Relaxed structures: Zr2Ti2CrN5

Films of Zr2Ti2CrN5 with (010) faces were cut to different thicknesses. Each has the bulk's composition, and bare surfaces. Indices refer to the conventional cell of the ordered crystal (Immm). The in-plane lattice was held at the bulk's, and all atoms relaxed.

The (010) surface of Zr2Ti2CrN5 (Immm), 4.4 Å film, spin-polarized, relaxed in PBEsol (Quantum ESPRESSO):
20
Lattice="15.3432 0 0 0 3.0765 0 0 0 15.1833" pbc="T T F"
N 0 0 6.082
Zr 1.584 1.538 6.302
Zr 13.76 1.538 6.302
N 3.259 0 6.442
N 12.085 0 6.442
Ti 4.722 1.538 6.733
Ti 10.621 1.538 6.733
N 6.219 0 6.762
N 9.124 0 6.762
Cr 7.672 1.538 6.95
Cr 0 0 8.233
N 1.452 1.538 8.422
N 13.891 1.538 8.422
Ti 2.949 0 8.45
Ti 12.394 0 8.45
N 4.413 1.538 8.741
N 10.93 1.538 8.741
Zr 6.088 0 8.881
Zr 9.255 0 8.881
N 7.672 1.538 9.102

The (010) surface of Zr2Ti2CrN5 (Immm), 6.5 Å film, spin-polarized, relaxed in PBEsol (Quantum ESPRESSO):
30
Lattice="15.3432 0 0 0 3.0765 0 0 0 17.3667" pbc="T T F"
N 0 0 6.431
N 6.169 0 6.437
N 9.175 0 6.437
N 3.197 0 6.481
N 12.146 0 6.481
Cr 7.672 1.538 6.53
Zr 1.581 1.538 6.608
Zr 13.762 1.538 6.608
Ti 4.676 1.538 6.66
Ti 10.667 1.538 6.66
Cr 0 0 8.683
Ti 3.169 0 8.683
Zr 6.159 0 8.683
Zr 9.184 0 8.683
Ti 12.175 0 8.683
N 1.514 1.538 8.683
N 4.563 1.538 8.683
N 7.672 1.538 8.683
N 10.781 1.538 8.683
N 13.829 1.538 8.683
Ti 4.676 1.538 10.707
Ti 10.667 1.538 10.707
Zr 1.581 1.538 10.759
Cr 7.672 1.538 10.837
Zr 13.762 1.538 10.759
N 0 0 10.935
N 3.197 0 10.885
N 6.169 0 10.93
N 9.175 0 10.93
N 12.146 0 10.885

The (010) surface of Zr2Ti2CrN5 (Immm), 8.7 Å film, spin-polarized, relaxed in PBEsol (Quantum ESPRESSO):
40
Lattice="15.3432 0 0 0 3.0765 0 0 0 19.55" pbc="T T F"
N 0 0 6.284
N 3.232 0 6.49
N 12.111 0 6.49
Zr 1.593 1.538 6.488
Zr 13.75 1.538 6.488
N 6.169 0 6.57
N 9.174 0 6.57
Cr 7.672 1.538 6.648
Ti 4.701 1.538 6.711
Ti 10.643 1.538 6.711
Cr 0 0 8.523
N 1.5 1.538 8.525
N 13.843 1.538 8.525
Ti 3.133 0 8.711
Ti 12.21 0 8.711
N 4.547 1.538 8.698
N 10.796 1.538 8.698
Zr 6.155 0 8.82
Zr 9.188 0 8.82
N 7.672 1.538 8.884
N 0 0 10.666
Zr 1.517 1.538 10.73
Zr 13.827 1.538 10.73
Ti 4.538 1.538 10.839
Ti 10.805 1.538 10.839
N 3.125 0 10.852
N 12.219 0 10.852
N 6.171 0 11.025
N 9.172 0 11.025
Cr 7.672 1.538 11.027
Ti 2.971 0 12.839
Ti 12.372 0 12.839
Cr 0 0 12.902
N 1.503 1.538 12.98
N 13.84 1.538 12.98
Zr 6.079 0 13.062
Zr 9.264 0 13.062
N 4.44 1.538 13.06
N 10.903 1.538 13.06
N 7.672 1.538 13.266
